Computed properties of Zr6GeBi2 (P-62m)

The starting structure is a calculated one from the Open Quantum Materials Database.

The geometry is from r2SCAN (our DFT code, 500 eV cutoff) under symmetry constraints. Single-point runs followed with the hybrid HSE06 (our DFT code). Values from PBEsol (our DFT code) and the machine-learned potential PET-OMat-S follow a separate relaxation.

Computing times, on virtual CPUs of a shared AMD EPYC server
Method | k-points | One run
r2SCAN (our DFT code) | 5×5×8 | 60 s on 1 CPU
r2SCAN (GPAW) | 5×5×8 | not given
PBEsol (our DFT code) | 5×5×8 | 44 s on 1 CPU
r2SCAN+SOC (our DFT code) | 5×5×8 | 1.7 min on 2 CPUs
HSE06 (our DFT code) | 5×5×8 | 72 s on 6 CPUs
HISS (our DFT code) | 5×5×8 | 69 s on 6 CPUs
PET-OMat-S | n/a | under 1 s on 1 CPU
One run is the wall time to compute the 9-atom cell from scratch, at fixed geometry with those k-points, plus any analysis of its bands, orbitals and charges, which differs between methods.

HSE06 tends to make a metal's bands too wide and its moments too large, so a GGA is often nearer to measurement. The density of states is a broadened average over interpolated bands, and can be 20% or more from the value at the Fermi level itself.

Property | r2SCAN | HSE06 | PBEsol | PET-OMat-S
Formation energy (eV/atom) | −0.596 | n/a | −0.570 | −0.479
Volume per atom (Å³) | 22.69 | n/a | 22.02 | 22.89
Bulk modulus (GPa) | n/a | n/a | 116 | 100
Density of states at E_F (states/eV per atom) | 0.43 | 0.29 | 0.51 | n/a
Shear modulus (GPa) | n/a | n/a | 54 | 45
Debye temperature from elasticity (K) | n/a | n/a | 296 | 273
Highest phonon at Γ (cm⁻¹) | n/a | n/a | 282 | 277

It has no band gap in r2SCAN, and the states at the Fermi level are mainly Zr d. It has none in HSE06 or HISS either.

At 0 K, PBEsol finds no imaginary vibration at the zone centre.

The crystal is hexagonal, P-62m (No. 189), with a = 7.683 Å, c = 3.994 Å. Its sites are Ge 1a (0, 0, 0); Zr 3f (0, 0.3914, 0), 3g (0, 0.7599, 1/2); Bi 2d (1/3, 2/3, 1/2).